RuRhTe4 (P21/c)

The starting structure is a calculated one from the Alexandria database (agm003744305).

We optimised the atoms and lattice with plane-wave r2SCAN in our DFT code, keeping the symmetry. We then ran the hybrid HSE06 (our DFT code) on the result. For comparison we relaxed it with PBEsol (our DFT code) and the machine-learned potential MACE-MPA-0.

Computing times, on virtual CPUs of a shared AMD EPYC server
Method | k-points | One run
r2SCAN (our DFT code) | 5×5×5 | 1.8 min on 1 CPU
r2SCAN (VASP) | 5×5×5 | not given
PBEsol (our DFT code) | 5×5×5 | 82 s on 1 CPU
r2SCAN+rVV10 (VASP) | 5×5×5 | not given
HSE06 (our DFT code) | 5×5×5 | 68 s on 8 CPUs
HISS (our DFT code) | 5×5×5 | 67 s on 8 CPUs
MACE-MPA-0 | n/a | under 1 s on 1 CPU
One run is the wall time to compute the 12-atom cell from scratch, at fixed geometry with those k-points, plus any analysis of its bands, orbitals and charges, which differs between methods.

HSE06 tends to make a metal's bands too wide and its moments too large, so a GGA is often nearer to measurement. The density of states is a broadened average over interpolated bands, and can be 20% or more from the value at the Fermi level itself.

The crystal is monoclinic (P21/c). Its primitive cell in fractional coordinates:
a, b, c = 6.458, 6.474, 6.473 Å; α, β, γ = 90°, 90.03°, 90°
Ru 0.5 0.5 0
Ru 0.5 0 0.5
Rh 0 0.5 0.5
Rh 0 0 0
Te 0.1324 0.629 0.1278
Te 0.8676 0.371 0.8722
Te 0.8676 0.129 0.3722
Te 0.1324 0.871 0.6278
Te 0.3739 0.1305 0.1308
Te 0.6261 0.8695 0.8692
Te 0.6261 0.6305 0.3692
Te 0.3739 0.3695 0.6308

Property | r2SCAN | HSE06 | PBEsol | MACE-MPA-0
Formation energy (eV/atom) | −0.402 | n/a | −0.392 | −0.415
Volume per atom (Å³) | 22.55 | n/a | 21.85 | 22.67
Bulk modulus (GPa) | n/a | n/a | 121 | 97
Density of states within 0.4 eV of E_F (states/eV per atom) | 0.51 | 0.45 | 0.51 | n/a
Shear modulus (GPa) | n/a | n/a | 70 | 62
Debye temperature from elasticity (K) | n/a | n/a | 329 | 311
Highest phonon at Γ (cm⁻¹) | n/a | n/a | 226 | 218

It has no band gap in r2SCAN, and the states at the Fermi level are mainly Te p, Rh d and Ru d. It has none in HSE06 or HISS either.

At 0 K, PBEsol finds no imaginary vibration at the zone centre.